Relaxed structures: Pt2GeSi

Films of Pt2GeSi with (010) faces were cut to different thicknesses. Each has the bulk's composition, and bare surfaces. Indices refer to the conventional cell of the ordered crystal (Pmc21). The in-plane lattice was held at the bulk's, and all atoms relaxed.

The (010) surface of Pt2GeSi (Pmc21), 6.1 Å film, relaxed in PBE (Quantum ESPRESSO):
8
Lattice="5.7416 0 0 0 3.6833 0 0 0 18.2589" pbc="T T F"
Pt 2.967 0 6.932
Ge 4.663 1.842 6.874
Si 0.832 0 7.859
Pt 3.021 1.842 9.047
Pt 0.15 1.842 9.212
Si 3.703 0 10.4
Pt 0.097 0 11.327
Ge 1.792 1.842 11.385

The (010) surface of Pt2GeSi (Pmc21), 12.2 Å film, relaxed in PBE (Quantum ESPRESSO):
16
Lattice="5.7416 0 0 0 3.6833 0 0 0 24.3566" pbc="T T F"
Pt 2.937 0 6.827
Ge 4.677 1.842 6.846
Si 0.884 0 7.947
Pt 2.972 1.842 8.941
Pt 0.072 1.842 9.338
Si 3.937 0 10.142
Ge 1.791 1.842 11.188
Pt 5.697 0 11.748
Pt 2.826 0 12.608
Ge 4.662 1.842 13.169
Si 1.066 0 14.215
Pt 2.943 1.842 15.019
Pt 0.101 1.842 15.415
Si 3.755 0 16.409
Pt 0.066 0 17.53
Ge 1.806 1.842 17.511

The (010) surface of Pt2GeSi (Pmc21), 18.3 Å film, relaxed in PBE (Quantum ESPRESSO):
24
Lattice="5.7416 0 0 0 3.6833 0 0 0 30.4543" pbc="T T F"
Pt 2.946 0 6.824
Ge 4.7 1.842 6.818
Si 0.895 0 7.95
Pt 2.983 1.842 8.925
Pt 0.08 1.842 9.348
Si 3.951 0 10.121
Ge 1.814 1.842 11.173
Pt 5.692 0 11.76
Pt 2.805 0 12.612
Ge 4.657 1.842 13.147
Si 1.028 0 14.213
Pt 2.898 1.842 14.959
Pt 0.027 1.842 15.495
Si 3.899 0 16.241
Ge 1.786 1.842 17.307
Pt 5.676 0 17.843
Pt 2.821 0 18.694
Ge 4.685 1.842 19.281
Si 1.08 0 20.333
Pt 2.951 1.842 21.106
Pt 0.113 1.842 21.529
Si 3.766 0 22.504
Pt 0.075 0 23.63
Ge 1.83 1.842 23.636
